Relaxed structures: Ga2Al3P2Sb3

In Ga2Al3P2Sb3, every Sb atom was replaced by N or Bi. Each began in the structure of Ga2Al3P2Sb3, and the atoms and the lattice relaxed within its symmetry.

Ga2Al3P2Sb3 (R3m), relaxed in PBEsol:
{"group": "R3m", "cell": {"a": 4.139, "c": 50.995}, "sites": [["Al", "3a", 0, 0, 0.2024], ["Al", "3a", 0, 0, 0.405], ["Al", "3a", 0, 0, 0.9996], ["Ga", "3a", 0, 0, 0.595], ["Ga", "3a", 0, 0, 0.7976], ["P", "3a", 0, 0, 0.5486], ["P", "3a", 0, 0, 0.7512], ["Sb", "3a", 0, 0, 0.1502], ["Sb", "3a", 0, 0, 0.3528], ["Sb", "3a", 0, 0, 0.9476]]}

Ga2Al3P2N3 (R3m), relaxed in PBEsol:
{"group": "R3m", "cell": {"a": 3.403, "c": 42.677}, "sites": [["Al", "3a", 0, 0, 0.0003], ["Al", "3a", 0, 0, 0.61], ["Al", "3a", 0, 0, 0.8053], ["Ga", "3a", 0, 0, 0.1967], ["Ga", "3a", 0, 0, 0.3918], ["N", "3a", 0, 0, 0.0444], ["N", "3a", 0, 0, 0.6544], ["N", "3a", 0, 0, 0.8494], ["P", "3a", 0, 0, 0.2513], ["P", "3a", 0, 0, 0.4464]]}

Ga2Al3P2N3 (R3m), relaxed in HSE06:
{"group": "R3m", "cell": {"a": 3.412, "c": 42.483}, "sites": [["Al", "3a", 0, 0, 0.195], ["Al", "3a", 0, 0, 0.3903], ["Al", "3a", 0, 0, 0.9997], ["Ga", "3a", 0, 0, 0.608], ["Ga", "3a", 0, 0, 0.8032], ["N", "3a", 0, 0, 0.1508], ["N", "3a", 0, 0, 0.3459], ["N", "3a", 0, 0, 0.9556], ["P", "3a", 0, 0, 0.5532], ["P", "3a", 0, 0, 0.7484]]}

Ga2Al3P2Bi3 (R3m), relaxed in PBEsol:
{"group": "R3m", "cell": {"a": 4.217, "c": 52.16}, "sites": [["Al", "3a", 0, 0, 0.203], ["Al", "3a", 0, 0, 0.4063], ["Al", "3a", 0, 0, 0.9997], ["Bi", "3a", 0, 0, 0.1504], ["Bi", "3a", 0, 0, 0.3537], ["Bi", "3a", 0, 0, 0.9473], ["Ga", "3a", 0, 0, 0.5935], ["Ga", "3a", 0, 0, 0.7967], ["P", "3a", 0, 0, 0.5481], ["P", "3a", 0, 0, 0.7513]]}

Ga2Al3P2Bi3 (R3m), relaxed in HSE06:
{"group": "R3m", "cell": {"a": 4.224, "c": 52.23}, "sites": [["Al", "3a", 0, 0, 0.2028], ["Al", "3a", 0, 0, 0.4057], ["Al", "3a", 0, 0, 0.9998], ["Bi", "3a", 0, 0, 0.1503], ["Bi", "3a", 0, 0, 0.3533], ["Bi", "3a", 0, 0, 0.9475], ["Ga", "3a", 0, 0, 0.594], ["Ga", "3a", 0, 0, 0.7969], ["P", "3a", 0, 0, 0.5484], ["P", "3a", 0, 0, 0.7513]]}

Ga2Al3P2Bi3 (R3m), held on the lattice of Ga2Al3P2Sb3, relaxed in r2SCAN:
{"group": "R3m", "cell": {"a": 4.152, "c": 51.149}, "sites": [["Al", "3a", 0, 0, 0.0003], ["Al", "3a", 0, 0, 0.5939], ["Al", "3a", 0, 0, 0.797], ["Bi", "3a", 0, 0, 0.0525], ["Bi", "3a", 0, 0, 0.6464], ["Bi", "3a", 0, 0, 0.8495], ["Ga", "3a", 0, 0, 0.2032], ["Ga", "3a", 0, 0, 0.4063], ["P", "3a", 0, 0, 0.2489], ["P", "3a", 0, 0, 0.452]]}

Ga2Al3P2Bi3 (R3m), held on the lattice of Ga2Al3P2Sb3, relaxed in PBEsol:
{"group": "R3m", "cell": {"a": 4.139, "c": 50.994}, "sites": [["Al", "3a", 0, 0, 0.2032], ["Al", "3a", 0, 0, 0.4066], ["Al", "3a", 0, 0, 0.9997], ["Bi", "3a", 0, 0, 0.1506], ["Bi", "3a", 0, 0, 0.3539], ["Bi", "3a", 0, 0, 0.9474], ["Ga", "3a", 0, 0, 0.5933], ["Ga", "3a", 0, 0, 0.7966], ["P", "3a", 0, 0, 0.5477], ["P", "3a", 0, 0, 0.7509]]}

Ga2Al3P2Bi3 (R3m), held on the lattice of Ga2Al3P2Sb3, relaxed in HSE06:
{"group": "R3m", "cell": {"a": 4.151, "c": 51.145}, "sites": [["Al", "3a", 0, 0, 0.0002], ["Al", "3a", 0, 0, 0.5941], ["Al", "3a", 0, 0, 0.7971], ["Bi", "3a", 0, 0, 0.0524], ["Bi", "3a", 0, 0, 0.6465], ["Bi", "3a", 0, 0, 0.8495], ["Ga", "3a", 0, 0, 0.2032], ["Ga", "3a", 0, 0, 0.4062], ["P", "3a", 0, 0, 0.249], ["P", "3a", 0, 0, 0.4519]]}
